Tetragonal Sn4SbAs2 from first principles

The starting structure is a calculated one from the Alexandria database (agm005989092).

Our DFT code relaxed the cell in r2SCAN, with our DFT code's soft PAW datasets, plane waves to 500 eV, Gaussian smearing of 0.1 eV. A copy was also relaxed with PBEsol (our DFT code), the machine-learned potential PET-OMat-S and r2SCAN+D3(BJ) (our DFT code).

Computing times, on virtual CPUs of a shared AMD EPYC server
Method | k-points | One run
r2SCAN (our DFT code) | 9×9×9 | 2.8 min on 1 CPU
r2SCAN (VASP) | 9×9×9 | not given
PBEsol (our DFT code) | 9×9×9 | 89 s on 1 CPU
r2SCAN+D3(BJ) (our DFT code) | 9×9×9 | 83 s on 1 CPU
r2SCAN-L (VASP) | 9×9×9 | not given
HSE06 (our DFT code) | 9×9×9 | 97 s on 16 CPUs
HSE12s (our DFT code) | 9×9×9 | 86 s on 16 CPUs
PET-OMat-S | n/a | under 1 s on 1 CPU
One run is the wall time to compute the 7-atom cell from scratch, at fixed geometry with those k-points, plus any analysis of its bands, orbitals and charges, which differs between methods.

The density of states is a broadened average over interpolated bands, and can be 20% or more from the value at the Fermi level itself.

The crystal is tetragonal (I-42m). Its primitive cell in POSCAR format:
Sn4SbAs2
1.0
-2.9204 2.9204 6.2706
2.9204 -2.9204 6.2706
2.9204 2.9204 -6.2706
As Sn Sb
2 4 1
Direct
0.25 0.75 0.5
0.75 0.25 0.5
0.195 0.5737 0
0.4263 0.4263 0.6213
0.5737 0.195 0
0.805 0.805 0.3787
0 0 0

Formation energy (eV/atom): r2SCAN gives 0.005, PBEsol gives 0.007, PET-OMat-S gives −0.003, r2SCAN+D3(BJ) gives 0.006
Volume per atom (Å³): r2SCAN gives 30.56, PBEsol gives 29.53, PET-OMat-S gives 31.47, r2SCAN+D3(BJ) gives 29.78
Bulk modulus (GPa): PBEsol gives 40
Density of states at E_F (states/eV per atom): r2SCAN gives 0.32, PBEsol gives 0.37, r2SCAN+D3(BJ) gives 0.32
Shear modulus (GPa): PBEsol gives 6
Highest phonon at Γ (cm⁻¹): PBEsol gives 195, PET-OMat-S gives 183

It has no band gap in r2SCAN. It has none in HSE06 or HSE12s either.

At 0 K, PBEsol finds no imaginary vibration at the zone centre, though PET-OMat-S finds almost no stiffness against one strain.